Relaxed structures: Ti4AlN3

The amount of Ge in Ti4AlN3 was varied, by putting it in place of one Al atom in cells of 48 and 32 atoms. In each cell the atoms and the lattice relaxed.

Ge substituting for Al in Ti4AlN3 (P63/mmc), 16.7% Ge, relaxed in PBEsol (Quantum ESPRESSO):
{"group": "P-62m", "cell": {"a": 5.136, "c": 23.146}, "sites": [["Al", "2d", "1/3", "2/3", 0.5], ["Al", "3f", 0, 0.6666, 0], ["Ge", "1b", 0, 0, 0.5], ["N", "2e", 0, 0, 0.145], ["N", "4h", "1/3", "2/3", 0.145], ["N", "6i", 0, 0.3333, 0.2511], ["N", "6i", 0, 0.6657, 0.3566], ["Ti", "2e", 0, 0, 0.3047], ["Ti", "4h", "1/3", "2/3", 0.305], ["Ti", "6i", 0, 0.3307, 0.4057], ["Ti", "6i", 0, 0.3333, 0.0964], ["Ti", "6i", 0, 0.6665, 0.197]]}
